Orthorhombic BeAu2GeSe4 from first principles

This crystal was derived from BeAg2GeSe4 (I-4) by rearranging the Ge and Ag atoms into a pattern of space group Ama2, then replacing Ag by Au.

How was it computed?
GPAW relaxed the cell in PBEsol, with GPAW's PBE PAW data sets, plane waves to 550 eV, Gaussian smearing of 0.1 eV. A copy was also relaxed with the machine-learned potential MACE-MPA-0.

Computing times, on virtual CPUs of a shared Intel Xeon server
Method | k-points | One run
PBEsol (GPAW) | 5×5×4 | 4.1 min on 4 CPUs
r2SCAN (VASP) | 5×5×4 | not given
r2SCAN-L (VASP) | 5×5×4 | not given
HSE12s (VASP) | 3×3×2 | not given
HSE06 (VASP) | 3×3×2 | not given
MACE-MPA-0 | n/a | under 1 s on 1 CPU
One run is the wall time to compute the 16-atom cell from scratch, at fixed geometry with those k-points, plus any analysis of its bands, orbitals and charges, which differs between methods.

A machine-learned potential finds that this structure, once disturbed, distorts and gains at least 15 meV per atom. The density of states is a broadened average over interpolated bands, and can be 20% or more from the value at the Fermi level itself.

What does the calculation predict?
Property | PBEsol | MACE-MPA-0
Formation energy (eV/atom) | −0.135 | −0.172
Volume per atom (Å³) | 22.86 | 24.02
Density of states within 0.4 eV of E_F (states/eV per atom) | 0.39 | n/a

It has no band gap in PBEsol, and the states at the Fermi level are mainly Se p and Au d.

What is known of its stability?
At 0 K, MACE-MPA-0 finds it unstable, with imaginary vibration at the zone centre (down to 68i cm⁻¹).

Where are the atoms?
The crystal is orthorhombic (Ama2). Its primitive cell in extended XYZ format, in Å:
16
Lattice="-2.8531 2.8531 5.3714 2.8531 -2.8531 5.3714 5.9657 5.9657 0" pbc="T T T"
Be -0.12 0.12 5.33
Be 0.25 5.716 5.33
Ge 2.918 0.065 8.029
Ge 5.901 3.048 8.029
Au 3.048 5.901 8.023
Au -2.843 2.843 5.383
Au 2.973 2.993 5.383
Au 0.065 2.918 8.023
Se 1.246 -1.246 6.624
Se 1.443 4.522 6.672
Se 1.67 1.592 9.512
Se 4.575 4.653 4.141
Se 4.59 1.376 6.624
Se -1.314 1.314 6.672
Se 1.313 1.391 4.141
Se 4.374 4.295 9.512